Relaxed structures: V2NbGa2

In V2NbGa2, a fraction x of the Nb atoms was replaced by Ti. Every composition used one cell of 10 atoms with 2 of these sites, and the atoms and the lattice relaxed.

V2NbGa2 (P4/mbm), relaxed in HSE12s:
{"group": "P4/mbm", "cell": {"a": 6.723, "c": 3.263}, "sites": [["Ga", "4h", 0.1263, 0.3737, 0.5], ["Nb", "2b", 0, 0, 0.5], ["V", "4g", 0.1751, 0.6751, 0]]}

V4TiNbGa4 (P4/m), relaxed in PBEsol:
{"group": "P4/m", "cell": {"a": 6.721, "c": 3.214}, "sites": [["Ga", "4k", 0.1233, 0.368, 0.5], ["Nb", "1d", 0.5, 0.5, 0.5], ["Ti", "1b", 0, 0, 0.5], ["V", "4j", 0.1786, 0.6684, 0]]}

V4TiNbGa4 (P4/m), relaxed in HSE12s:
{"group": "P4/m", "cell": {"a": 6.695, "c": 3.261}, "sites": [["Ga", "4k", 0.1232, 0.3677, 0.5], ["Nb", "1d", 0.5, 0.5, 0.5], ["Ti", "1b", 0, 0, 0.5], ["V", "4j", 0.1784, 0.6681, 0]]}

V4TiNbGa4 (P4/m), relaxed in HSE06:
{"group": "P4/m", "cell": {"a": 6.713, "c": 3.252}, "sites": [["Ga", "4k", 0.1232, 0.3678, 0.5], ["Nb", "1d", 0.5, 0.5, 0.5], ["Ti", "1b", 0, 0, 0.5], ["V", "4j", 0.1787, 0.6681, 0]]}

V2TiGa2 (P4/mbm), relaxed in PBEsol:
{"group": "P4/mbm", "cell": {"a": 6.694, "c": 3.215}, "sites": [["Ga", "4h", 0.1287, 0.3713, 0.5], ["Ti", "2b", 0, 0, 0.5], ["V", "4g", 0.1723, 0.6723, 0]]}

V2TiGa2 (P4/mbm), relaxed in HSE12s:
{"group": "P4/mbm", "cell": {"a": 6.691, "c": 3.228}, "sites": [["Ga", "4h", 0.129, 0.371, 0.5], ["Ti", "2b", 0, 0, 0.5], ["V", "4g", 0.1719, 0.6719, 0]]}

V2TiGa2 (P4/mbm), relaxed in HSE06:
{"group": "P4/mbm", "cell": {"a": 6.71, "c": 3.223}, "sites": [["Ga", "4h", 0.1287, 0.3713, 0.5], ["Ti", "2b", 0, 0, 0.5], ["V", "4g", 0.1723, 0.6723, 0]]}
